Orthorhombic Ti2WAl9 from first principles

Ti2WAl9 was derived from TiAl3 (I4/mmm) by replacing 33.3% of the Ti by W in an ordered pattern.

Method
We optimised the atoms and lattice with plane-wave r2SCAN in our DFT code, keeping the symmetry. For comparison we relaxed it with the hybrid HSE06 (our DFT code) and the machine-learned potential PET-OMAD-S.

Computing times, on virtual CPUs of a shared AMD EPYC server
Method | k-points | One run
r2SCAN (our DFT code) | 7×7×7 | 66 s on 1 CPU
r2SCAN (VASP) | 7×7×7 | not given
OFR2 (VASP) | 7×7×7 | not given
r2SCAN+SOC (our DFT code) | 7×7×7 | 62 s on 2 CPUs
HSE06 (our DFT code) | 7×7×7 | 35 s on 8 CPUs
PET-OMAD-S | n/a | under 1 s on 1 CPU
One run is the wall time to compute the 12-atom cell from scratch, at fixed geometry with those k-points, plus any analysis of its bands, orbitals and charges, which differs between methods.

HSE06 tends to make a metal's bands too wide and its moments too large, so a GGA is often nearer to measurement. The density of states is a broadened average over interpolated bands, and can be 20% or more from the value at the Fermi level itself.

Structure
{"space_group": "Fmmm (No. 69)", "abc_angstrom": [5.382, 8.442, 16.137], "angles": [90, 90, 90], "sites": [["Al", "8i", 0, 0, 0.1673], ["Al", "4b", 0, 0, 0.5], ["Al", "16j", 0.25, 0.25, 0.0831], ["Al", "8f", 0.25, 0.25, 0.25], ["W", "4a", 0, 0, 0], ["Ti", "8i", 0, 0, 0.3341]]}

Properties
Property | Method and value
Formation energy (eV/atom) | r2SCAN gives −0.376, HSE06 gives −0.378, PET-OMAD-S gives −0.330
Volume per atom (Å³) | r2SCAN gives 15.27, HSE06 gives 15.27, PET-OMAD-S gives 15.19
Bulk modulus (GPa) | PET-OMAD-S gives 116
Density of states within 0.4 eV of E_F (states/eV per atom) | r2SCAN gives 0.28, HSE06 gives 0.23

It has no band gap in r2SCAN, and the states at the Fermi level are mainly Ti d. It has none in HSE06 either. The force field EAM disagrees on the volume per atom, giving 16.82 Å³.

Stability
At 0 K, PET-OMAD-S finds no imaginary vibration in a supercell of 48 atoms. Its r2SCAN energy of mixing from TiAl3 and WAl3 in the I4/mmm structure is −41 meV/atom.